Relaxed structures: Hf2Ir3Ni3

Biaxial strain was applied to Hf2Ir3Ni3 in the (010) plane. Positive strain is tensile. The atoms and the rest of the lattice relaxed, so that the only stress is the imposed one.

Hf2Ir3Ni3 (Pmmm), relaxed in PBEsol (VASP):
{"group": "Pmmm", "cell": {"a": 3.822, "b": 3.844, "c": 7.556}, "sites": [["Hf", "2q", 0, 0, 0.2454], ["Ir", "1d", 0.5, 0, 0.5], ["Ir", "1e", 0, 0.5, 0], ["Ir", "1g", 0, 0.5, 0.5], ["Ni", "1b", 0.5, 0, 0], ["Ni", "2t", 0.5, 0.5, 0.2484]]}

Hf2Ir3Ni3 (Pmmm), -0.75% biaxial strain in the (010) plane, relaxed in r2SCAN (VASP):
{"group": "Pmmm", "cell": {"a": 3.824, "b": 3.897, "c": 7.504}, "sites": [["Hf", "2q", 0, 0, 0.2456], ["Ir", "1d", 0.5, 0, 0.5], ["Ir", "1e", 0, 0.5, 0], ["Ir", "1g", 0, 0.5, 0.5], ["Ni", "1b", 0.5, 0, 0], ["Ni", "2t", 0.5, 0.5, 0.2484]]}

Hf2Ir3Ni3 (Pmmm), -0.75% biaxial strain in the (010) plane, relaxed in PBEsol (VASP):
{"group": "Pmmm", "cell": {"a": 3.793, "b": 3.872, "c": 7.499}, "sites": [["Hf", "2q", 0, 0, 0.245], ["Ir", "1d", 0.5, 0, 0.5], ["Ir", "1e", 0, 0.5, 0], ["Ir", "1g", 0, 0.5, 0.5], ["Ni", "1b", 0.5, 0, 0], ["Ni", "2t", 0.5, 0.5, 0.2485]]}

Hf2Ir3Ni3 (Pmmm), +0.75% biaxial strain in the (010) plane, relaxed in r2SCAN (VASP):
{"group": "Pmmm", "cell": {"a": 3.841, "b": 3.882, "c": 7.618}, "sites": [["Hf", "2q", 0, 0, 0.2462], ["Ir", "1b", 0.5, 0, 0], ["Ir", "1d", 0.5, 0, 0.5], ["Ir", "1g", 0, 0.5, 0.5], ["Ni", "1e", 0, 0.5, 0], ["Ni", "2t", 0.5, 0.5, 0.2484]]}

Hf2Ir3Ni3 (Pmmm), +0.75% biaxial strain in the (010) plane, relaxed in PBEsol (VASP):
{"group": "Pmmm", "cell": {"a": 3.817, "b": 3.85, "c": 7.613}, "sites": [["Hf", "2q", 0, 0, 0.2458], ["Ir", "1b", 0.5, 0, 0], ["Ir", "1d", 0.5, 0, 0.5], ["Ir", "1g", 0, 0.5, 0.5], ["Ni", "1e", 0, 0.5, 0], ["Ni", "2t", 0.5, 0.5, 0.2483]]}

Hf2Ir3Ni3 (Pmmm), +1.5% biaxial strain in the (010) plane, relaxed in r2SCAN (VASP):
{"group": "Pmmm", "cell": {"a": 3.814, "b": 3.911, "c": 7.675}, "sites": [["Hf", "2q", 0, 0, 0.2466], ["Ir", "1b", 0.5, 0, 0], ["Ir", "1d", 0.5, 0, 0.5], ["Ir", "1g", 0, 0.5, 0.5], ["Ni", "1e", 0, 0.5, 0], ["Ni", "2t", 0.5, 0.5, 0.2484]]}

Hf2Ir3Ni3 (Pmmm), +1.5% biaxial strain in the (010) plane, relaxed in PBEsol (VASP):
{"group": "Pmmm", "cell": {"a": 3.789, "b": 3.879, "c": 7.669}, "sites": [["Hf", "2q", 0, 0, 0.2461], ["Ir", "1b", 0.5, 0, 0], ["Ir", "1d", 0.5, 0, 0.5], ["Ir", "1g", 0, 0.5, 0.5], ["Ni", "1e", 0, 0.5, 0], ["Ni", "2t", 0.5, 0.5, 0.2482]]}

Hf2Ir3Ni3 (Pmmm), +1.5% biaxial strain in the (010) plane, other dimensions held, relaxed in r2SCAN (VASP):
{"group": "Pmmm", "cell": {"a": 3.869, "b": 3.911, "c": 7.675}, "sites": [["Hf", "2q", 0, 0, 0.2467], ["Ir", "1b", 0.5, 0, 0], ["Ir", "1d", 0.5, 0, 0.5], ["Ir", "1g", 0, 0.5, 0.5], ["Ni", "1e", 0, 0.5, 0], ["Ni", "2t", 0.5, 0.5, 0.249]]}

Hf2Ir3Ni3 (Pmmm), +1.5% biaxial strain in the (010) plane, other dimensions held, relaxed in PBEsol (VASP):
{"group": "Pmmm", "cell": {"a": 3.845, "b": 3.879, "c": 7.669}, "sites": [["Hf", "2q", 0, 0, 0.2462], ["Ir", "1b", 0.5, 0, 0], ["Ir", "1d", 0.5, 0, 0.5], ["Ir", "1g", 0, 0.5, 0.5], ["Ni", "1e", 0, 0.5, 0], ["Ni", "2t", 0.5, 0.5, 0.2488]]}
